Relaxed structures: CaZrGeO5

Biaxial strain was applied to CaZrGeO5 in the (001) plane. Positive strain is tensile. Indices refer to the conventional cell of the ordered crystal (C2/c). The atoms and the rest of the lattice relaxed, so that the only stress is the imposed one.

CaZrGeO5 (C2/c), relaxed in r2SCAN:
{"group": "C2/c", "cell": {"a": 6.841, "b": 9.148, "c": 7.455, "beta": 113.19}, "sites": [["Ca", "4e", 0, 0.3305, 0.75], ["Ge", "4e", 0, 0.3216, 0.25], ["O", "4e", 0, 0.0854, 0.75], ["O", "8f", 0.1129, 0.2111, 0.1231], ["O", "8f", 0.1778, 0.4425, 0.4181], ["Zr", "4a", 0, 0, 0]]}

CaZrGeO5 (C2/c), relaxed in PBEsol:
{"group": "C2/c", "cell": {"a": 6.822, "b": 9.122, "c": 7.443, "beta": 113.24}, "sites": [["Ca", "4e", 0, 0.33, 0.75], ["Ge", "4e", 0, 0.3217, 0.25], ["O", "4e", 0, 0.0858, 0.75], ["O", "8f", 0.114, 0.2108, 0.1222], ["O", "8f", 0.1781, 0.4438, 0.4194], ["Zr", "4a", 0, 0, 0]]}

CaZrGeO5 (C2/c), relaxed in r2SCAN+SOC:
{"group": "C2/c", "cell": {"a": 6.841, "b": 9.148, "c": 7.455, "beta": 113.19}, "sites": [["Ca", "4e", 0, 0.3305, 0.25], ["Ge", "4e", 0, 0.3216, 0.75], ["O", "4e", 0, 0.0854, 0.25], ["O", "8f", 0.1129, 0.2111, 0.6231], ["O", "8f", 0.1778, 0.4425, 0.9181], ["Zr", "4a", 0, 0, 0]]}

CaZrGeO5 (C2/c), -1.6% biaxial strain in the (001) plane, relaxed in r2SCAN:
{"group": "C2/c", "cell": {"a": 6.732, "b": 9.001, "c": 7.486, "beta": 112.04}, "sites": [["Ca", "4e", 0, 0.3325, 0.25], ["Ge", "4e", 0, 0.3212, 0.75], ["O", "4e", 0, 0.0848, 0.25], ["O", "8f", 0.1174, 0.2105, 0.6241], ["O", "8f", 0.1752, 0.4414, 0.9204], ["Zr", "4a", 0, 0, 0]]}

CaZrGeO5 (C2/c), -1.6% biaxial strain in the (001) plane, relaxed in PBEsol:
{"group": "C2/c", "cell": {"a": 6.712, "b": 8.976, "c": 7.475, "beta": 112.09}, "sites": [["Ca", "4e", 0, 0.3322, 0.75], ["Ge", "4e", 0, 0.3213, 0.25], ["O", "4e", 0, 0.0852, 0.75], ["O", "8f", 0.1185, 0.2103, 0.1232], ["O", "8f", 0.1754, 0.4428, 0.4218], ["Zr", "4a", 0, 0, 0]]}

CaZrGeO5 (C2/c), -1.6% biaxial strain in the (001) plane, relaxed in r2SCAN+SOC:
{"group": "C2/c", "cell": {"a": 6.731, "b": 9.001, "c": 7.486, "beta": 112.04}, "sites": [["Ca", "4e", 0, 0.3325, 0.75], ["Ge", "4e", 0, 0.3212, 0.25], ["O", "4e", 0, 0.0849, 0.75], ["O", "8f", 0.1174, 0.2105, 0.1241], ["O", "8f", 0.1752, 0.4414, 0.4204], ["Zr", "4a", 0, 0, 0]]}

CaZrGeO5 (C2/c), -0.8% biaxial strain in the (001) plane, relaxed in r2SCAN:
{"group": "C2/c", "cell": {"a": 6.787, "b": 9.075, "c": 7.47, "beta": 112.62}, "sites": [["Ca", "4e", 0, 0.3315, 0.25], ["Ge", "4e", 0, 0.3214, 0.75], ["O", "4e", 0, 0.0852, 0.25], ["O", "8f", 0.1152, 0.2108, 0.6237], ["O", "8f", 0.1765, 0.442, 0.9193], ["Zr", "4a", 0, 0, 0]]}

CaZrGeO5 (C2/c), -0.8% biaxial strain in the (001) plane, relaxed in PBEsol:
{"group": "C2/c", "cell": {"a": 6.767, "b": 9.049, "c": 7.458, "beta": 112.67}, "sites": [["Ca", "4e", 0, 0.3311, 0.25], ["Ge", "4e", 0, 0.3215, 0.75], ["O", "4e", 0, 0.0855, 0.25], ["O", "8f", 0.1163, 0.2105, 0.6228], ["O", "8f", 0.1768, 0.4433, 0.9207], ["Zr", "4a", 0, 0, 0]]}

CaZrGeO5 (C2/c), -0.8% biaxial strain in the (001) plane, relaxed in r2SCAN+SOC:
{"group": "C2/c", "cell": {"a": 6.786, "b": 9.074, "c": 7.47, "beta": 112.62}, "sites": [["Ca", "4e", 0, 0.3315, 0.25], ["Ge", "4e", 0, 0.3214, 0.75], ["O", "4e", 0, 0.0852, 0.25], ["O", "8f", 0.1152, 0.2108, 0.6237], ["O", "8f", 0.1765, 0.442, 0.9193], ["Zr", "4a", 0, 0, 0]]}

CaZrGeO5 (C2/c), +0.8% biaxial strain in the (001) plane, relaxed in r2SCAN:
{"group": "C2/c", "cell": {"a": 6.896, "b": 9.221, "c": 7.441, "beta": 113.75}, "sites": [["Ca", "4e", 0, 0.3294, 0.75], ["Ge", "4e", 0, 0.3218, 0.25], ["O", "4e", 0, 0.0856, 0.75], ["O", "8f", 0.1106, 0.2115, 0.1223], ["O", "8f", 0.1792, 0.4429, 0.4167], ["Zr", "4a", 0, 0, 0]]}

CaZrGeO5 (C2/c), +0.8% biaxial strain in the (001) plane, relaxed in PBEsol:
{"group": "C2/c", "cell": {"a": 6.876, "b": 9.195, "c": 7.429, "beta": 113.8}, "sites": [["Ca", "4e", 0, 0.3289, 0.25], ["Ge", "4e", 0, 0.3219, 0.75], ["O", "4e", 0, 0.086, 0.25], ["O", "8f", 0.1116, 0.2112, 0.6214], ["O", "8f", 0.1795, 0.4443, 0.9181], ["Zr", "4a", 0, 0, 0]]}

CaZrGeO5 (C2/c), +0.8% biaxial strain in the (001) plane, relaxed in r2SCAN+SOC:
{"group": "C2/c", "cell": {"a": 6.896, "b": 9.221, "c": 7.441, "beta": 113.75}, "sites": [["Ca", "4e", 0, 0.3294, 0.75], ["Ge", "4e", 0, 0.3218, 0.25], ["O", "4e", 0, 0.0856, 0.75], ["O", "8f", 0.1106, 0.2115, 0.1223], ["O", "8f", 0.1792, 0.4429, 0.4167], ["Zr", "4a", 0, 0, 0]]}

CaZrGeO5 (C2/c), +1.6% biaxial strain in the (001) plane, relaxed in r2SCAN:
{"group": "C2/c", "cell": {"a": 6.951, "b": 9.294, "c": 7.428, "beta": 114.3}, "sites": [["Ca", "4e", 0, 0.3282, 0.25], ["Ge", "4e", 0, 0.3221, 0.75], ["O", "4e", 0, 0.0857, 0.25], ["O", "8f", 0.1081, 0.2119, 0.6214], ["O", "8f", 0.1805, 0.4434, 0.9153], ["Zr", "4a", 0, 0, 0]]}

CaZrGeO5 (C2/c), +1.6% biaxial strain in the (001) plane, relaxed in PBEsol:
{"group": "C2/c", "cell": {"a": 6.931, "b": 9.268, "c": 7.415, "beta": 114.35}, "sites": [["Ca", "4e", 0, 0.3276, 0.25], ["Ge", "4e", 0, 0.3222, 0.75], ["O", "4e", 0, 0.0861, 0.25], ["O", "8f", 0.1091, 0.2116, 0.6205], ["O", "8f", 0.1809, 0.4447, 0.9167], ["Zr", "4a", 0, 0, 0]]}

CaZrGeO5 (C2/c), +1.6% biaxial strain in the (001) plane, relaxed in r2SCAN+SOC:
{"group": "C2/c", "cell": {"a": 6.95, "b": 9.294, "c": 7.428, "beta": 114.3}, "sites": [["Ca", "4e", 0, 0.3282, 0.25], ["Ge", "4e", 0, 0.3221, 0.75], ["O", "4e", 0, 0.0857, 0.25], ["O", "8f", 0.1081, 0.2119, 0.6214], ["O", "8f", 0.1805, 0.4434, 0.9153], ["Zr", "4a", 0, 0, 0]]}

CaZrGeO5 (C2/c), +1.6% biaxial strain in the (001) plane, other dimensions held, relaxed in r2SCAN:
{"group": "C2/c", "cell": {"a": 6.951, "b": 9.294, "c": 7.474, "beta": 113.52}, "sites": [["Ca", "4e", 0, 0.3277, 0.75], ["Ge", "4e", 0, 0.3229, 0.25], ["O", "4e", 0, 0.0843, 0.75], ["O", "8f", 0.1064, 0.2122, 0.1199], ["O", "8f", 0.1802, 0.4439, 0.4126], ["Zr", "4a", 0, 0, 0]]}

CaZrGeO5 (C2/c), +1.6% biaxial strain in the (001) plane, other dimensions held, relaxed in PBEsol:
{"group": "C2/c", "cell": {"a": 6.931, "b": 9.268, "c": 7.462, "beta": 113.57}, "sites": [["Ca", "4e", 0, 0.3271, 0.25], ["Ge", "4e", 0, 0.323, 0.75], ["O", "4e", 0, 0.0847, 0.25], ["O", "8f", 0.1073, 0.2118, 0.619], ["O", "8f", 0.1806, 0.4453, 0.9138], ["Zr", "4a", 0, 0, 0]]}

CaZrGeO5 (C2/c), +1.6% biaxial strain in the (001) plane, other dimensions held, relaxed in r2SCAN+SOC:
{"group": "C2/c", "cell": {"a": 6.95, "b": 9.294, "c": 7.474, "beta": 113.52}, "sites": [["Ca", "4e", 0, 0.3277, 0.75], ["Ge", "4e", 0, 0.3229, 0.25], ["O", "4e", 0, 0.0844, 0.75], ["O", "8f", 0.1063, 0.2122, 0.1199], ["O", "8f", 0.1802, 0.4439, 0.4126], ["Zr", "4a", 0, 0, 0]]}
